Relaxed structures: Na3AlF6

In Na3AlF6, one Al atom in 4 was replaced by Ge or Pb. All runs used one cell of 40 atoms, in which the atoms and the lattice relaxed.

Na3AlF6 (P21/c), relaxed in HSE06:
{"group": "P2_1/c", "cell": {"a": 5.407, "b": 5.618, "c": 9.472, "beta": 124.62}, "sites": [["Al", "2d", 0.5, 0, 0.5], ["F", "4e", 0.1806, 0.1746, 0.4526], ["F", "4e", 0.2687, 0.7332, 0.4326], ["F", "4e", 0.3906, 0.0495, 0.2822], ["Na", "2a", 0, 0, 0], ["Na", "4e", 0.2297, 0.0542, 0.7458]]}

Na3AlF6 (P21/c), relaxed in PBEsol:
{"group": "P2_1/c", "cell": {"a": 5.402, "b": 5.617, "c": 9.453, "beta": 124.65}, "sites": [["Al", "2d", 0.5, 0, 0.5], ["F", "4e", 0.179, 0.1752, 0.4524], ["F", "4e", 0.2678, 0.732, 0.4325], ["F", "4e", 0.3895, 0.0496, 0.2809], ["Na", "2a", 0, 0, 0], ["Na", "4e", 0.2296, 0.0548, 0.7459]]}

Na3AlF6 (P21/c), relaxed in r2SCAN+rVV10:
{"group": "P2_1/c", "cell": {"a": 5.322, "b": 5.564, "c": 9.295, "beta": 124.51}, "sites": [["Al", "2d", 0.5, 0, 0.5], ["F", "4e", 0.1743, 0.1744, 0.4506], ["F", "4e", 0.2696, 0.729, 0.4337], ["F", "4e", 0.3894, 0.0472, 0.2787], ["Na", "2a", 0, 0, 0], ["Na", "4e", 0.2287, 0.06, 0.747]]}

Ge substituting for Al in Na3AlF6 (P21/c), 1 in 4, spin-polarized, relaxed in HSE06:
{"group": "P-1", "cell": {"a": 7.858, "b": 7.867, "c": 9.56, "alpha": 113.34, "beta": 112.84, "gamma": 92.29}, "sites": [["Al", "1d", 0.5, 0, 0], ["Al", "2i", 0.2505, 0.2504, 0.5014], ["F", "2i", 0.0025, 0.2648, 0.4335], ["F", "2i", 0.0189, 0.2306, 0.9185], ["F", "2i", 0.0795, 0.5166, 0.2304], ["F", "2i", 0.1808, 0.0058, 0.4588], ["F", "2i", 0.2221, 0.1715, 0.2861], ["F", "2i", 0.2577, 0.926, 0.9588], ["F", "2i", 0.2694, 0.5863, 0.0646], ["F", "2i", 0.2792, 0.3312, 0.7173], ["F", "2i", 0.3224, 0.4968, 0.5501], ["F", "2i", 0.4152, 0.9652, 0.7816], ["F", "2i", 0.4805, 0.2467, 0.0667], ["F", "2i", 0.4971, 0.231, 0.5647], ["Ge", "1c", 0, 0.5, 0], ["Na", "1a", 0, 0, 0], ["Na", "1e", 0.5, 0.5, 0], ["Na", "2i", 0.1408, 0.0807, 0.7338], ["Na", "2i", 0.1701, 0.6142, 0.7504], ["Na", "2i", 0.25, 0.7481, 0.4993], ["Na", "2i", 0.3471, 0.9025, 0.2525], ["Na", "2i", 0.362, 0.4096, 0.257]]}

Ge substituting for Al in Na3AlF6 (P21/c), 1 in 4, spin-polarized, relaxed in PBEsol:
{"group": "P-1", "cell": {"a": 7.855, "b": 7.86, "c": 9.536, "alpha": 113.29, "beta": 112.93, "gamma": 92.34}, "sites": [["Al", "1d", 0.5, 0, 0], ["Al", "2i", 0.2503, 0.2505, 0.5013], ["F", "2i", 0.0013, 0.2652, 0.4336], ["F", "2i", 0.0186, 0.2296, 0.9178], ["F", "2i", 0.0796, 0.5159, 0.2314], ["F", "2i", 0.1802, 0.0048, 0.4587], ["F", "2i", 0.2208, 0.1709, 0.2844], ["F", "2i", 0.2564, 0.926, 0.9583], ["F", "2i", 0.2707, 0.587, 0.0655], ["F", "2i", 0.2802, 0.3319, 0.7188], ["F", "2i", 0.3229, 0.4979, 0.5501], ["F", "2i", 0.4151, 0.964, 0.7801], ["F", "2i", 0.4805, 0.2478, 0.0661], ["F", "2i", 0.4979, 0.2305, 0.5644], ["Ge", "1c", 0, 0.5, 0], ["Na", "1a", 0, 0, 0], ["Na", "1e", 0.5, 0.5, 0], ["Na", "2i", 0.1416, 0.0804, 0.734], ["Na", "2i", 0.1709, 0.6142, 0.7507], ["Na", "2i", 0.2501, 0.7482, 0.4992], ["Na", "2i", 0.3465, 0.903, 0.2531], ["Na", "2i", 0.3615, 0.4097, 0.2562]]}

Ge substituting for Al in Na3AlF6 (P21/c), 1 in 4, spin-polarized, relaxed in r2SCAN:
{"group": "P-1", "cell": {"a": 7.799, "b": 7.804, "c": 9.438, "alpha": 113.17, "beta": 112.81, "gamma": 92.56}, "sites": [["Al", "1d", 0.5, 0, 0], ["Al", "2i", 0.2502, 0.2505, 0.5011], ["F", "2i", 0.0012, 0.2667, 0.4344], ["F", "2i", 0.019, 0.2289, 0.9175], ["F", "2i", 0.0784, 0.5156, 0.2325], ["F", "2i", 0.1786, 0.0041, 0.4579], ["F", "2i", 0.2196, 0.1715, 0.2829], ["F", "2i", 0.2555, 0.9243, 0.9575], ["F", "2i", 0.2722, 0.588, 0.0673], ["F", "2i", 0.2811, 0.3315, 0.72], ["F", "2i", 0.3247, 0.4986, 0.5506], ["F", "2i", 0.4157, 0.9626, 0.7789], ["F", "2i", 0.4789, 0.2478, 0.0649], ["F", "2i", 0.4979, 0.229, 0.5631], ["Ge", "1c", 0, 0.5, 0], ["Na", "1a", 0, 0, 0], ["Na", "1e", 0.5, 0.5, 0], ["Na", "2i", 0.1429, 0.0784, 0.7345], ["Na", "2i", 0.1734, 0.6131, 0.7499], ["Na", "2i", 0.2498, 0.7481, 0.499], ["Na", "2i", 0.3445, 0.9043, 0.2537], ["Na", "2i", 0.3602, 0.412, 0.256]]}

Ge substituting for Al in Na3AlF6 (P21/c), 1 in 4, spin-polarized, relaxed in r2SCAN+rVV10:
{"group": "P-1", "cell": {"a": 7.76, "b": 7.764, "c": 9.371, "alpha": 113.09, "beta": 112.79, "gamma": 92.69}, "sites": [["Al", "1d", 0.5, 0, 0], ["Al", "2i", 0.2501, 0.2506, 0.501], ["F", "2i", 0.0005, 0.2678, 0.4347], ["F", "2i", 0.0201, 0.2286, 0.9177], ["F", "2i", 0.0778, 0.5152, 0.2333], ["F", "2i", 0.1773, 0.003, 0.4571], ["F", "2i", 0.2188, 0.1718, 0.2816], ["F", "2i", 0.2542, 0.9232, 0.9563], ["F", "2i", 0.2734, 0.5895, 0.0686], ["F", "2i", 0.2814, 0.3312, 0.721], ["F", "2i", 0.3259, 0.4997, 0.5512], ["F", "2i", 0.4165, 0.9619, 0.7777], ["F", "2i", 0.4779, 0.2483, 0.0641], ["F", "2i", 0.4983, 0.2279, 0.5627], ["Ge", "1c", 0, 0.5, 0], ["Na", "1a", 0, 0, 0], ["Na", "1e", 0.5, 0.5, 0], ["Na", "2i", 0.144, 0.0773, 0.7351], ["Na", "2i", 0.1745, 0.6124, 0.7495], ["Na", "2i", 0.2498, 0.7481, 0.4988], ["Na", "2i", 0.3434, 0.9052, 0.2547], ["Na", "2i", 0.3593, 0.4128, 0.2551]]}

Pb substituting for Al in Na3AlF6 (P21/c), 1 in 4, spin-polarized, relaxed in HSE06:
{"group": "P-1", "cell": {"a": 7.91, "b": 7.932, "c": 9.703, "alpha": 113.76, "beta": 111.57, "gamma": 92.61}, "sites": [["Al", "1d", 0.5, 0, 0], ["Al", "2i", 0.2508, 0.2506, 0.5015], ["F", "2i", 0.0052, 0.2617, 0.4361], ["F", "2i", 0.0245, 0.204, 0.903], ["F", "2i", 0.076, 0.5001, 0.2444], ["F", "2i", 0.184, 0.0079, 0.4647], ["F", "2i", 0.2251, 0.1729, 0.2908], ["F", "2i", 0.2686, 0.9197, 0.9759], ["F", "2i", 0.2765, 0.3342, 0.7145], ["F", "2i", 0.3022, 0.6026, 0.0981], ["F", "2i", 0.323, 0.4968, 0.5514], ["F", "2i", 0.4007, 0.9549, 0.7811], ["F", "2i", 0.4744, 0.2433, 0.0656], ["F", "2i", 0.4926, 0.2267, 0.556], ["Na", "1a", 0, 0, 0], ["Na", "1e", 0.5, 0.5, 0], ["Na", "2i", 0.1374, 0.0742, 0.717], ["Na", "2i", 0.1784, 0.6252, 0.7433], ["Na", "2i", 0.2467, 0.7433, 0.4948], ["Na", "2i", 0.3648, 0.9184, 0.2613], ["Na", "2i", 0.368, 0.4099, 0.2635], ["Pb", "1c", 0, 0.5, 0]]}

Pb substituting for Al in Na3AlF6 (P21/c), 1 in 4, spin-polarized, relaxed in PBEsol:
{"group": "P-1", "cell": {"a": 7.901, "b": 7.927, "c": 9.673, "alpha": 113.65, "beta": 111.69, "gamma": 92.66}, "sites": [["Al", "1d", 0.5, 0, 0], ["Al", "2i", 0.2505, 0.2508, 0.5014], ["F", "2i", 0.0038, 0.2625, 0.4365], ["F", "2i", 0.0191, 0.201, 0.899], ["F", "2i", 0.0758, 0.4973, 0.2452], ["F", "2i", 0.183, 0.0075, 0.4653], ["F", "2i", 0.2229, 0.1726, 0.2887], ["F", "2i", 0.2673, 0.919, 0.9757], ["F", "2i", 0.2777, 0.3357, 0.7164], ["F", "2i", 0.3051, 0.6019, 0.1017], ["F", "2i", 0.3238, 0.4979, 0.5511], ["F", "2i", 0.4005, 0.9525, 0.7791], ["F", "2i", 0.4729, 0.2437, 0.0635], ["F", "2i", 0.493, 0.2254, 0.5551], ["Na", "1a", 0, 0, 0], ["Na", "1e", 0.5, 0.5, 0], ["Na", "2i", 0.1385, 0.0744, 0.7174], ["Na", "2i", 0.1798, 0.6255, 0.7433], ["Na", "2i", 0.2465, 0.7435, 0.4939], ["Na", "2i", 0.3624, 0.9184, 0.261], ["Na", "2i", 0.3676, 0.4101, 0.2632], ["Pb", "1c", 0, 0.5, 0]]}

Pb substituting for Al in Na3AlF6 (P21/c), 1 in 4, spin-polarized, relaxed in r2SCAN:
{"group": "P-1", "cell": {"a": 7.847, "b": 7.873, "c": 9.576, "alpha": 113.56, "beta": 111.55, "gamma": 92.9}, "sites": [["Al", "1d", 0.5, 0, 0], ["Al", "2i", 0.2501, 0.2508, 0.5007], ["F", "2i", 0.0036, 0.2639, 0.437], ["F", "2i", 0.02, 0.2002, 0.8985], ["F", "2i", 0.0749, 0.4969, 0.2468], ["F", "2i", 0.1814, 0.0068, 0.4644], ["F", "2i", 0.2214, 0.1727, 0.2868], ["F", "2i", 0.2666, 0.9174, 0.9754], ["F", "2i", 0.2784, 0.3359, 0.7173], ["F", "2i", 0.3069, 0.6035, 0.1042], ["F", "2i", 0.3256, 0.4984, 0.5508], ["F", "2i", 0.4008, 0.9505, 0.7778], ["F", "2i", 0.4713, 0.2438, 0.0623], ["F", "2i", 0.4925, 0.2234, 0.5531], ["Na", "1a", 0, 0, 0], ["Na", "1e", 0.5, 0.5, 0], ["Na", "2i", 0.1399, 0.0726, 0.7173], ["Na", "2i", 0.1824, 0.625, 0.7426], ["Na", "2i", 0.2467, 0.7439, 0.4943], ["Na", "2i", 0.3613, 0.92, 0.2626], ["Na", "2i", 0.3663, 0.4126, 0.2635], ["Pb", "1c", 0, 0.5, 0]]}

Pb substituting for Al in Na3AlF6 (P21/c), 1 in 4, spin-polarized, relaxed in r2SCAN+rVV10:
{"group": "P-1", "cell": {"a": 7.805, "b": 7.831, "c": 9.506, "alpha": 113.49, "beta": 111.55, "gamma": 93.02}, "sites": [["Al", "1d", 0.5, 0, 0], ["Al", "2i", 0.2498, 0.2507, 0.5004], ["F", "2i", 0.0029, 0.265, 0.4371], ["F", "2i", 0.0209, 0.1999, 0.8982], ["F", "2i", 0.0744, 0.4953, 0.2474], ["F", "2i", 0.1801, 0.0057, 0.4637], ["F", "2i", 0.2202, 0.1723, 0.285], ["F", "2i", 0.2654, 0.9161, 0.9747], ["F", "2i", 0.2789, 0.3361, 0.7184], ["F", "2i", 0.3082, 0.6047, 0.1058], ["F", "2i", 0.3271, 0.4991, 0.5509], ["F", "2i", 0.4013, 0.9484, 0.7762], ["F", "2i", 0.4696, 0.244, 0.0605], ["F", "2i", 0.4927, 0.2219, 0.5522], ["Na", "1a", 0, 0, 0], ["Na", "1e", 0.5, 0.5, 0], ["Na", "2i", 0.1415, 0.0717, 0.718], ["Na", "2i", 0.184, 0.6245, 0.7425], ["Na", "2i", 0.2463, 0.7435, 0.4935], ["Na", "2i", 0.3609, 0.9208, 0.2638], ["Na", "2i", 0.3653, 0.4127, 0.2628], ["Pb", "1c", 0, 0.5, 0]]}
